Relaxed structures: UCu2Si2

One point defect at a time was put into UCu2Si2: Cu vacancy (4-fold site); Si vacancy (5-fold site); Cu-on-U antisite. The perfect cell has 30 atoms. In each cell the atoms and the lattice relaxed.

A neutral Cu vacancy (4-fold site) in UCu2Si2 (P4/nmm), 30-atom cell, spin-polarized, relaxed in PBEsol:
{"group": "C222", "cell": {"a": 5.651, "b": 16.952, "c": 9.394}, "sites": [["Cu", "2b", 0, 0.5, 0], ["Cu", "4g", 0, 0.1678, 0], ["Cu", "4g", 0, 0.3347, 0], ["Cu", "4k", 0.25, 0.25, 0.3769], ["Cu", "8l", 0.249, 0.4173, 0.6303], ["Si", "2c", 0, 0.5, 0.5], ["Si", "2d", 0, 0, 0.5], ["Si", "4h", 0, 0.1645, 0.5], ["Si", "4h", 0, 0.3353, 0.5], ["Si", "4k", 0.25, 0.25, 0.1354], ["Si", "8l", 0.2343, 0.0787, 0.8739], ["U", "4k", 0.25, 0.25, 0.7508], ["U", "8l", 0.25, 0.4169, 0.2442]]}

A neutral Si vacancy (5-fold site) in UCu2Si2 (P4/nmm), 30-atom cell, spin-polarized, relaxed in PBEsol:
{"group": "Cmm2", "cell": {"a": 5.677, "b": 17.078, "c": 9.151}, "sites": [["Cu", "2a", 0, 0, 0.8059], ["Cu", "2b", 0, 0.5, 0.3745], ["Cu", "4c", 0.25, 0.25, 0.993], ["Cu", "4e", 0, 0.1625, 0.3742], ["Cu", "4e", 0, 0.3393, 0.6063], ["Cu", "8f", 0.2353, 0.0794, 0.9849], ["Si", "2b", 0, 0.5, 0.124], ["Si", "4c", 0.25, 0.25, 0.4909], ["Si", "4e", 0, 0.1652, 0.1269], ["Si", "4e", 0, 0.3363, 0.8567], ["Si", "8f", 0.2184, 0.072, 0.5105], ["U", "2a", 0, 0, 0.2382], ["U", "2b", 0, 0.5, 0.7423], ["U", "4e", 0, 0.1712, 0.7408], ["U", "4e", 0, 0.3337, 0.2454]]}

A neutral Cu-on-U antisite in UCu2Si2 (P4/nmm), 30-atom cell, spin-polarized, relaxed in PBEsol:
{"group": "Cmm2", "cell": {"a": 5.565, "b": 16.576, "c": 9.818}, "sites": [["Cu", "2a", 0, 0, 0.155], ["Cu", "2a", 0, 0, 0.6349], ["Cu", "2b", 0, 0.5, 0.375], ["Cu", "4c", 0.25, 0.25, 0.0061], ["Cu", "4e", 0, 0.1611, 0.3705], ["Cu", "4e", 0, 0.3299, 0.6337], ["Cu", "8f", 0.2375, 0.4156, 0.0006], ["Si", "2a", 0, 0, 0.8692], ["Si", "2b", 0, 0.5, 0.1433], ["Si", "4c", 0.25, 0.25, 0.4983], ["Si", "4e", 0, 0.1633, 0.1378], ["Si", "4e", 0, 0.3307, 0.8654], ["Si", "8f", 0.2453, 0.4153, 0.5063], ["U", "2b", 0, 0.5, 0.7508], ["U", "4e", 0, 0.1655, 0.7545], ["U", "4e", 0, 0.3333, 0.2556]]}
